Crystal record: Lu3ScP4 (Pm-3m)

This crystal was modelled from ScP (Fm-3m) by replacing 75% of the Sc by Lu in an ordered pattern.

How was it computed?
VASP relaxed the cell in PBE, with PBE PAW potentials (P, Sc_sv, Lu_3), a 450 eV cutoff, Gaussian smearing of 0.1 eV. A copy was also relaxed with the machine-learned potential MACE-MPA-0.

Computing times, on virtual CPUs of a shared server
Method | k-points | One run
PBE (VASP) | 7×7×7 | 91 s on 1 CPU
rSCAN (VASP) | 7×7×7 | 4.7 min on 1 CPU
MACE-MPA-0 | n/a | under 1 s on 1 CPU
One run is the wall time to compute the 8-atom cell from scratch, at fixed geometry with those k-points, plus any analysis of its bands, orbitals and charges, which differs between methods.

The formation energy's elemental references include orthorhombic P.

What does the calculation predict?
Property | PBE | MACE-MPA-0
Formation energy (eV/atom) | −1.564 | −1.567
Volume per atom (Å³) | 20.64 | 20.44
Bulk modulus (GPa) | 93 | 103
Shear modulus (GPa) | 67 | 71

It has no band gap in PBE.

What is known of its stability?
At 0 K, PBE finds no imaginary vibration at the zone centre. Its PBE energy of mixing from ScP and LuP in the Fm-3m structure is +13 meV/atom.

Where are the atoms?
The crystal is cubic (Pm-3m). Its primitive cell in fractional coordinates:
a, b, c = 5.486, 5.486, 5.486 Å; α, β, γ = 90°, 90°, 90°
P 0.5 0.5 0.5
P 0.5 0 0
P 0 0.5 0
P 0 0 0.5
Lu 0 0 0
Lu 0 0.5 0.5
Lu 0.5 0 0.5
Sc 0.5 0.5 0

Lu has 6 P at 2.74 Å; Sc has 6 P at 2.74 Å.